Relaxed structures: Ti3Ge

In Ti3Ge, every Ge atom was replaced by Si or Zn. Each began in the structure of Ti3Ge, and the atoms and the lattice relaxed within its symmetry.

Ti3Ge (I4/mmm), relaxed in WC (GPAW):
{"group": "I4/mmm", "cell": {"a": 3.844, "c": 8.495}, "sites": [["Ge", "2b", 0, 0, 0.5], ["Ti", "2a", 0, 0, 0], ["Ti", "4d", 0, 0.5, 0.25]]}

Ti3Ge (I4/mmm), relaxed in BEEF-vdW (VASP):
{"group": "I4/mmm", "cell": {"a": 3.887, "c": 8.588}, "sites": [["Ge", "2b", 0, 0, 0.5], ["Ti", "2a", 0, 0, 0], ["Ti", "4d", 0, 0.5, 0.25]]}

Ti3Si (I4/mmm), relaxed in r2SCAN (our DFT code):
{"group": "I4/mmm", "cell": {"a": 3.84, "c": 8.477}, "sites": [["Si", "2b", 0, 0, 0.5], ["Ti", "2a", 0, 0, 0], ["Ti", "4d", 0, 0.5, 0.25]]}

Ti3Si (I4/mmm), relaxed in PBEsol (our DFT code):
{"group": "I4/mmm", "cell": {"a": 3.808, "c": 8.398}, "sites": [["Si", "2b", 0, 0, 0.5], ["Ti", "2a", 0, 0, 0], ["Ti", "4d", 0, 0.5, 0.25]]}

Ti3Si (I4/mmm), relaxed in WC (GPAW):
{"group": "I4/mmm", "cell": {"a": 3.813, "c": 8.402}, "sites": [["Si", "2b", 0, 0, 0.5], ["Ti", "2a", 0, 0, 0], ["Ti", "4d", 0, 0.5, 0.25]]}

Ti3Si (I4/mmm), relaxed in BEEF-vdW (VASP):
{"group": "I4/mmm", "cell": {"a": 3.846, "c": 8.477}, "sites": [["Si", "2b", 0, 0, 0.5], ["Ti", "2a", 0, 0, 0], ["Ti", "4d", 0, 0.5, 0.25]]}

Ti3Si (I4/mmm), relaxed in HSE06 (our DFT code):
{"group": "I4/mmm", "cell": {"a": 3.832, "c": 8.468}, "sites": [["Si", "2b", 0, 0, 0.5], ["Ti", "2a", 0, 0, 0], ["Ti", "4d", 0, 0.5, 0.25]]}

Ti3Zn (I4/mmm), relaxed in WC (GPAW):
{"group": "I4/mmm", "cell": {"a": 3.895, "c": 8.237}, "sites": [["Ti", "2a", 0, 0, 0], ["Ti", "4d", 0, 0.5, 0.25], ["Zn", "2b", 0, 0, 0.5]]}

Ti3Zn (I4/mmm), relaxed in BEEF-vdW (VASP):
{"group": "I4/mmm", "cell": {"a": 3.956, "c": 8.346}, "sites": [["Ti", "2a", 0, 0, 0], ["Ti", "4d", 0, 0.5, 0.25], ["Zn", "2b", 0, 0, 0.5]]}

Ti3Zn (I4/mmm), relaxed in HSE06 (our DFT code):
{"group": "I4/mmm", "cell": {"a": 3.936, "c": 8.374}, "sites": [["Ti", "2a", 0, 0, 0], ["Ti", "4d", 0, 0.5, 0.25], ["Zn", "2b", 0, 0, 0.5]]}

Ti3Si (I4/mmm), held on the lattice of Ti3Ge, relaxed in r2SCAN (our DFT code):
{"group": "I4/mmm", "cell": {"a": 3.873, "c": 8.568}, "sites": [["Si", "2b", 0, 0, 0.5], ["Ti", "2a", 0, 0, 0], ["Ti", "4d", 0, 0.5, 0.25]]}

Ti3Si (I4/mmm), held on the lattice of Ti3Ge, relaxed in PBEsol (our DFT code):
{"group": "I4/mmm", "cell": {"a": 3.839, "c": 8.486}, "sites": [["Si", "2b", 0, 0, 0.5], ["Ti", "2a", 0, 0, 0], ["Ti", "4d", 0, 0.5, 0.25]]}

Ti3Si (I4/mmm), held on the lattice of Ti3Ge, relaxed in WC (GPAW):
{"group": "I4/mmm", "cell": {"a": 3.844, "c": 8.496}, "sites": [["Si", "2b", 0, 0, 0.5], ["Ti", "2a", 0, 0, 0], ["Ti", "4d", 0, 0.5, 0.25]]}

Ti3Si (I4/mmm), held on the lattice of Ti3Ge, relaxed in BEEF-vdW (VASP):
{"group": "I4/mmm", "cell": {"a": 3.887, "c": 8.589}, "sites": [["Si", "2b", 0, 0, 0.5], ["Ti", "2a", 0, 0, 0], ["Ti", "4d", 0, 0.5, 0.25]]}

Ti3Si (I4/mmm), held on the lattice of Ti3Ge, relaxed in HSE06 (our DFT code):
{"group": "I4/mmm", "cell": {"a": 3.866, "c": 8.555}, "sites": [["Si", "2b", 0, 0, 0.5], ["Ti", "2a", 0, 0, 0], ["Ti", "4d", 0, 0.5, 0.25]]}
